Crystal record: SrCuPdGa2 (I-4m2)

This crystal was derived from SrIrPdGa2 (I-4m2) by replacing Ir by Cu.

How was it computed?
The geometry is from PBEsol (our DFT code, 420 eV cutoff) under symmetry constraints. Values from r2SCAN (our DFT code) follow a separate relaxation.

Computing times, on virtual CPUs of a shared AMD EPYC server
Method | k-points | One run
PBEsol (our DFT code) | 9×9×9 | 73 s on 1 CPU
r2SCAN (our DFT code) | 9×9×9 | 77 s on 1 CPU
HSE06 (our DFT code) | 7×7×7 | 1.9 min on 4 CPUs
One run is the wall time to compute the 5-atom cell from scratch, at fixed geometry with those k-points, plus any analysis of its bands, orbitals and charges, which differs between methods.

PBEsol: This metal's shear constants change too much with the k-mesh or smearing to give. The plasma energy is the unscreened one, from the bands' slopes on the Fermi surface, which was sampled on a fine grid of its own, and not on the k-mesh. It is not the plasmon's energy, which is shifted by transitions between bands. Among metals that have been measured, Drude fits to optical data mostly come within 10% of such values for simple and noble metals. They are up to about 40% lower for transition metals and their compounds, and lower still for strongly correlated ones. The mean over directions is a root mean square. The product ρλ of resistivity and mean free path follows from the Fermi surface alone, which was sampled on a fine grid of its own, and not on the k-mesh. It assumes one mean free path λ for all electrons, and gives neither ρ nor λ by itself. The smaller it is, the less resistivity a thin film's or wire's surfaces add. As a guide to real films it is rough: among metals that have been measured, fits to resistivity against thickness match it for some, and are larger for most, at times tenfold. The mean over directions is a harmonic one.

What does the calculation predict?
Property | Method and value
Formation energy (eV/atom) | PBEsol gives −0.489, r2SCAN gives −0.523
Volume per atom (Å³) | PBEsol gives 19.21, r2SCAN gives 19.68
Drude plasma energy (mean over directions), in eV | PBEsol gives 5.41, r2SCAN gives 5.53
Resistivity times mean free path, ρλ (mean over directions), in 10⁻¹⁶ Ω m² | PBEsol gives 12.7, r2SCAN gives 12.8

It has no band gap in PBEsol. It has none in HSE06 either.

What is known of its stability?
At 0 K, PBEsol finds an imaginary vibration in a supercell of 135 atoms, which may only come from too few k-points, though PBEsol in the program VASP finds no imaginary vibration at the zone centre.

Where are the atoms?
The crystal is tetragonal, I-4m2 (No. 119), with a = 4.402 Å, c = 9.914 Å. Its sites are Ga 4e (0, 0, 0.366); Sr 2a (0, 0, 0); Pd 2d (1/2, 0, 1/4); Cu 2c (0, 1/2, 1/4).